Relaxed structures: Al3P2As

Biaxial strain was applied to Al3P2As in the (0001) plane. Positive strain is tensile. Indices refer to the conventional cell of the ordered crystal (P3m1). On the cubic axes of the simpler crystal in which P and As aren't told apart, (0001) is of the type {111}. The atoms and the rest of the lattice relaxed, so that the only stress is the imposed one.

Al3P2As (P3m1), +0.75% biaxial strain in the (0001) plane, relaxed in r2SCAN (VASP):
{"group": "P3m1", "cell": {"a": 3.946, "c": 9.561}, "sites": [["Al", "1a", 0, 0, 0.9932], ["Al", "1b", "1/3", "2/3", 0.3392], ["Al", "1c", "2/3", "1/3", 0.6662], ["As", "1a", 0, 0, 0.2499], ["P", "1b", "1/3", "2/3", 0.5871], ["P", "1c", "2/3", "1/3", 0.9144]]}

Al3P2As (P3m1), +0.75% biaxial strain in the (0001) plane, relaxed in PBEsol (Quantum ESPRESSO):
{"group": "P3m1", "cell": {"a": 3.944, "c": 9.553}, "sites": [["Al", "1a", 0, 0, 0.9927], ["Al", "1b", "1/3", "2/3", 0.3396], ["Al", "1c", "2/3", "1/3", 0.6661], ["As", "1a", 0, 0, 0.2497], ["P", "1b", "1/3", "2/3", 0.5876], ["P", "1c", "2/3", "1/3", 0.9143]]}

Al3P2As (P3m1), +1.5% biaxial strain in the (0001) plane, relaxed in r2SCAN (VASP):
{"group": "P3m1", "cell": {"a": 3.975, "c": 9.527}, "sites": [["Al", "1a", 0, 0, 0.9927], ["Al", "1b", "1/3", "2/3", 0.3387], ["Al", "1c", "2/3", "1/3", 0.6657], ["As", "1a", 0, 0, 0.2505], ["P", "1b", "1/3", "2/3", 0.5876], ["P", "1c", "2/3", "1/3", 0.9149]]}

Al3P2As (P3m1), +1.5% biaxial strain in the (0001) plane, relaxed in PBEsol (Quantum ESPRESSO):
{"group": "P3m1", "cell": {"a": 3.974, "c": 9.515}, "sites": [["Al", "1a", 0, 0, 0.9921], ["Al", "1b", "1/3", "2/3", 0.339], ["Al", "1c", "2/3", "1/3", 0.6656], ["As", "1a", 0, 0, 0.2503], ["P", "1b", "1/3", "2/3", 0.5881], ["P", "1c", "2/3", "1/3", 0.9149]]}

Al3P2As (P3m1), +2.25% biaxial strain in the (0001) plane, relaxed in r2SCAN (VASP):
{"group": "P3m1", "cell": {"a": 4.005, "c": 9.494}, "sites": [["Al", "1a", 0, 0, 0.9923], ["Al", "1b", "1/3", "2/3", 0.3381], ["Al", "1c", "2/3", "1/3", 0.6653], ["As", "1a", 0, 0, 0.251], ["P", "1b", "1/3", "2/3", 0.588], ["P", "1c", "2/3", "1/3", 0.9153]]}

Al3P2As (P3m1), +2.25% biaxial strain in the (0001) plane, relaxed in PBEsol (Quantum ESPRESSO):
{"group": "P3m1", "cell": {"a": 4.003, "c": 9.478}, "sites": [["Al", "1a", 0, 0, 0.9916], ["Al", "1b", "1/3", "2/3", 0.3384], ["Al", "1c", "2/3", "1/3", 0.665], ["As", "1a", 0, 0, 0.251], ["P", "1b", "1/3", "2/3", 0.5886], ["P", "1c", "2/3", "1/3", 0.9154]]}

Al3P2As (P3m1), +2.25% biaxial strain in the (0001) plane, other dimensions held, relaxed in r2SCAN (VASP):
{"group": "P3m1", "cell": {"a": 4.005, "c": 9.596}, "sites": [["Al", "1a", 0, 0, 0.9928], ["Al", "1b", "1/3", "2/3", 0.3387], ["Al", "1c", "2/3", "1/3", 0.6658], ["As", "1a", 0, 0, 0.2505], ["P", "1b", "1/3", "2/3", 0.5874], ["P", "1c", "2/3", "1/3", 0.9147]]}

Al3P2As (P3m1), +2.25% biaxial strain in the (0001) plane, other dimensions held, relaxed in PBEsol (Quantum ESPRESSO):
{"group": "P3m1", "cell": {"a": 4.003, "c": 9.592}, "sites": [["Al", "1a", 0, 0, 0.9923], ["Al", "1b", "1/3", "2/3", 0.3391], ["Al", "1c", "2/3", "1/3", 0.6657], ["As", "1a", 0, 0, 0.2504], ["P", "1b", "1/3", "2/3", 0.5878], ["P", "1c", "2/3", "1/3", 0.9147]]}
